Relaxed structures: Sc2Se3

In Sc2Se3, a fraction x of the Se atoms was replaced by Te. Every composition used one cell of 20 atoms with 12 of these sites, and the atoms and the lattice relaxed.

Sc2Se3 (Pnma), relaxed in r2SCAN (VASP):
{"group": "Pnma", "cell": {"a": 10.592, "b": 3.786, "c": 10.632}, "sites": [["Sc", "4c", 0.0163, 0.75, 0.8127], ["Sc", "4c", 0.1927, 0.75, 0.4984], ["Se", "4c", 0.0446, 0.25, 0.6269], ["Se", "4c", 0.1171, 0.75, 0.0555], ["Se", "4c", 0.2229, 0.25, 0.3111]]}

Sc2Se3 (Pnma), relaxed in PBEsol (GPAW):
{"group": "Pnma", "cell": {"a": 10.468, "b": 3.738, "c": 10.386}, "sites": [["Sc", "4c", 0.0185, 0.75, 0.8115], ["Sc", "4c", 0.1959, 0.75, 0.5035], ["Se", "4c", 0.0422, 0.25, 0.6244], ["Se", "4c", 0.117, 0.75, 0.0561], ["Se", "4c", 0.2229, 0.25, 0.308]]}

Sc8Te7Se5 (Pm), relaxed in PBEsol (GPAW):
{"group": "Pm", "cell": {"a": 10.891, "b": 3.865, "c": 11.059, "beta": 90.31}, "sites": [["Sc", "1a", 0.5202, 0, 0.7951], ["Sc", "1a", 0.6918, 0, 0.4836], ["Sc", "1a", 0.8056, 0, 0.9745], ["Sc", "1a", 0.991, 0, 0.3132], ["Sc", "1b", 0.0121, 0.5, 0.7116], ["Sc", "1b", 0.1815, 0.5, 0.0246], ["Sc", "1b", 0.3138, 0.5, 0.517], ["Sc", "1b", 0.5023, 0.5, 0.1867], ["Se", "1a", 0.0517, 0, 0.8914], ["Se", "1b", 0.1795, 0.5, 0.2819], ["Se", "1b", 0.555, 0.5, 0.6115], ["Se", "1b", 0.6261, 0.5, 0.9526], ["Se", "1b", 0.8714, 0.5, 0.4631], ["Te", "1a", 0.1201, 0, 0.5451], ["Te", "1a", 0.3787, 0, 0.0337], ["Te", "1a", 0.443, 0, 0.3757], ["Te", "1a", 0.7002, 0, 0.2209], ["Te", "1a", 0.8069, 0, 0.721], ["Te", "1b", 0.3091, 0.5, 0.7773], ["Te", "1b", 0.9399, 0.5, 0.1196]]}

Sc8Te9Se3 (Pm), relaxed in PBEsol (GPAW):
{"group": "Pm", "cell": {"a": 11.022, "b": 3.936, "c": 11.115, "beta": 90.25}, "sites": [["Sc", "1a", 0.5133, 0, 0.1929], ["Sc", "1a", 0.6852, 0, 0.5201], ["Sc", "1a", 0.8208, 0, 0.0207], ["Sc", "1a", 0.9879, 0, 0.712], ["Sc", "1b", 0.1831, 0.5, 0.9776], ["Sc", "1b", 0.3174, 0.5, 0.4846], ["Sc", "1b", 0.4878, 0.5, 0.7883], ["Sc", "1b", 0.9861, 0.5, 0.3062], ["Se", "1a", 0.4465, 0, 0.6106], ["Se", "1a", 0.8081, 0, 0.2752], ["Se", "1b", 0.9465, 0.5, 0.8893], ["Te", "1a", 0.0597, 0, 0.1243], ["Te", "1a", 0.1209, 0, 0.4632], ["Te", "1a", 0.3775, 0, 0.9557], ["Te", "1a", 0.6924, 0, 0.777], ["Te", "1b", 0.1918, 0.5, 0.7224], ["Te", "1b", 0.3125, 0.5, 0.219], ["Te", "1b", 0.56, 0.5, 0.3808], ["Te", "1b", 0.6278, 0.5, 0.0334], ["Te", "1b", 0.8749, 0.5, 0.5466]]}
